Relaxed structures: Mg3S2Te

In Mg3S2Te, every Mg atom was replaced by Mn or Zn. Each began in the structure of Mg3S2Te, and the atoms and the lattice relaxed within its symmetry.

Mg3S2Te (P63mc), relaxed in HSE06 (VASP):
{"group": "P6_3mc", "cell": {"a": 4.2, "c": 20.349}, "sites": [["Mg", "2b", "1/3", "2/3", 0.0001], ["Mg", "2b", "1/3", "2/3", 0.3474], ["Mg", "2b", "1/3", "2/3", 0.6518], ["S", "2b", "1/3", "2/3", 0.1203], ["S", "2b", "1/3", "2/3", 0.4678], ["Te", "2b", "1/3", "2/3", 0.7896]]}

Mg3S2Te (P63mc), relaxed in AM05 (SIESTA):
{"group": "P6_3mc", "cell": {"a": 4.254, "c": 20.341}, "sites": [["Mg", "2b", "1/3", "2/3", 0.3472], ["Mg", "2b", "1/3", "2/3", 0.6506], ["Mg", "2b", "1/3", "2/3", 0.9996], ["S", "2b", "1/3", "2/3", 0.1207], ["S", "2b", "1/3", "2/3", 0.4689], ["Te", "2b", "1/3", "2/3", 0.79]]}

Mn3S2Te (P63mc), spin-polarized, relaxed in PBEsol (Quantum ESPRESSO):
{"group": "P6_3mc", "cell": {"a": 4.042, "c": 20.159}, "sites": [["Mn", "2b", "1/3", "2/3", 0.0006], ["Mn", "2b", "1/3", "2/3", 0.3508], ["Mn", "2b", "1/3", "2/3", 0.6505], ["S", "2b", "1/3", "2/3", 0.1201], ["S", "2b", "1/3", "2/3", 0.4675], ["Te", "2b", "1/3", "2/3", 0.7875]]}

Mn3S2Te (P63mc), spin-polarized, relaxed in r2SCAN (VASP):
{"group": "P6_3mc", "cell": {"a": 4.163, "c": 20.338}, "sites": [["Mn", "2b", "1/3", "2/3", 0.3483], ["Mn", "2b", "1/3", "2/3", 0.6524], ["Mn", "2b", "1/3", "2/3", 0.9998], ["S", "2b", "1/3", "2/3", 0.1201], ["S", "2b", "1/3", "2/3", 0.4676], ["Te", "2b", "1/3", "2/3", 0.7888]]}

Zn3S2Te (P63mc), relaxed in HSE06 (VASP):
{"group": "P6_3mc", "cell": {"a": 4.005, "c": 19.722}, "sites": [["S", "2b", "1/3", "2/3", 0.1201], ["S", "2b", "1/3", "2/3", 0.4649], ["Te", "2b", "1/3", "2/3", 0.79], ["Zn", "2b", "1/3", "2/3", 0.0004], ["Zn", "2b", "1/3", "2/3", 0.3463], ["Zn", "2b", "1/3", "2/3", 0.6553]]}

Zn3S2Te (P63mc), relaxed in PBEsol (Quantum ESPRESSO):
{"group": "P6_3mc", "cell": {"a": 3.95, "c": 19.495}, "sites": [["S", "2b", "1/3", "2/3", 0.1199], ["S", "2b", "1/3", "2/3", 0.4651], ["Te", "2b", "1/3", "2/3", 0.7896], ["Zn", "2b", "1/3", "2/3", 0.0003], ["Zn", "2b", "1/3", "2/3", 0.3471], ["Zn", "2b", "1/3", "2/3", 0.6549]]}

Zn3S2Te (P63mc), relaxed in AM05 (SIESTA):
{"group": "P6_3mc", "cell": {"a": 3.995, "c": 19.662}, "sites": [["S", "2b", "1/3", "2/3", 0.1197], ["S", "2b", "1/3", "2/3", 0.4657], ["Te", "2b", "1/3", "2/3", 0.7898], ["Zn", "2b", "1/3", "2/3", 0.0001], ["Zn", "2b", "1/3", "2/3", 0.3477], ["Zn", "2b", "1/3", "2/3", 0.654]]}

Mn3S2Te (P63mc), held on the lattice of Mg3S2Te, spin-polarized, relaxed in HSE06 (VASP):
{"group": "P6_3mc", "cell": {"a": 4.2, "c": 20.348}, "sites": [["Mn", "2b", "1/3", "2/3", 0.3476], ["Mn", "2b", "1/3", "2/3", 0.652], ["Mn", "2b", "1/3", "2/3", 0.9997], ["S", "2b", "1/3", "2/3", 0.1206], ["S", "2b", "1/3", "2/3", 0.4678], ["Te", "2b", "1/3", "2/3", 0.7893]]}

Mn3S2Te (P63mc), held on the lattice of Mg3S2Te, spin-polarized, relaxed in PBEsol (Quantum ESPRESSO):
{"group": "P6_3mc", "cell": {"a": 4.198, "c": 20.216}, "sites": [["Mn", "2b", "1/3", "2/3", 0.3492], ["Mn", "2b", "1/3", "2/3", 0.6496], ["Mn", "2b", "1/3", "2/3", 0.9996], ["S", "2b", "1/3", "2/3", 0.1205], ["S", "2b", "1/3", "2/3", 0.4682], ["Te", "2b", "1/3", "2/3", 0.7899]]}

Mn3S2Te (P63mc), held on the lattice of Mg3S2Te, spin-polarized, relaxed in r2SCAN (VASP):
{"group": "P6_3mc", "cell": {"a": 4.2, "c": 20.354}, "sites": [["Mn", "2b", "1/3", "2/3", 0.3479], ["Mn", "2b", "1/3", "2/3", 0.6521], ["Mn", "2b", "1/3", "2/3", 0.9998], ["S", "2b", "1/3", "2/3", 0.1203], ["S", "2b", "1/3", "2/3", 0.4677], ["Te", "2b", "1/3", "2/3", 0.7892]]}
